Trigonal Sn2SbAuS5 from first principles

This crystal was derived from Ge2SbAuTe5 (P3m1; itself made from Ge2Sb2Te5 by substitution) by replacing Ge by Sn, then replacing Te by S.

We optimised the atoms and lattice with plane-wave PBE in VASP, keeping the symmetry. For comparison we relaxed it with the machine-learned potential PET-OMAD-S.

Computing times, on virtual CPUs of a shared server
Method | k-points | One run
PBE (VASP) | 9×9×2 | not given
r2SCAN (GPAW) | 9×9×2 | 4.8 min on 4 CPUs
PET-OMAD-S | n/a | under 1 s on 1 CPU
One run is the wall time to compute the 9-atom cell from scratch, at fixed geometry with those k-points, plus any analysis of its bands, orbitals and charges, which differs between methods.

A machine-learned potential finds that this structure, once disturbed, distorts and gains at least 17 meV per atom. The density of states is a broadened average over interpolated bands, and can be 20% or more from the value at the Fermi level itself. The formation energy's elemental references include the S8 molecule.

Method | Formation energy (eV/atom) | Volume per atom (Å³) | Bulk modulus (GPa) | Density of states at E_F (states/eV per atom)
PBE | −0.164 | 24.63 | n/a | 0.51
PET-OMAD-S | −0.215 | 22.69 | 28 | n/a

It has no band gap in PBE.

At 0 K, PET-OMAD-S finds it unstable, with imaginary vibration in a supercell of 36 atoms (down to 27i cm⁻¹).

{"space_group": "P3m1 (No. 156)", "abc_angstrom": [3.981, 3.981, 16.154], "angles": [90, 90, 120], "sites": [["Sn", "1b", 0.3333, 0.6667, 0.8871], ["Sn", "1c", 0.6667, 0.3333, 0.1058], ["Sb", "1a", 0, 0, 0.3257], ["S", "1a", 0, 0, 0.0068], ["S", "1c", 0.6667, 0.3333, 0.8033], ["S", "1b", 0.3333, 0.6667, 0.2137], ["S", "1b", 0.3333, 0.6667, 0.6084], ["S", "1c", 0.6667, 0.3333, 0.4111], ["Au", "1a", 0, 0, 0.6381]]}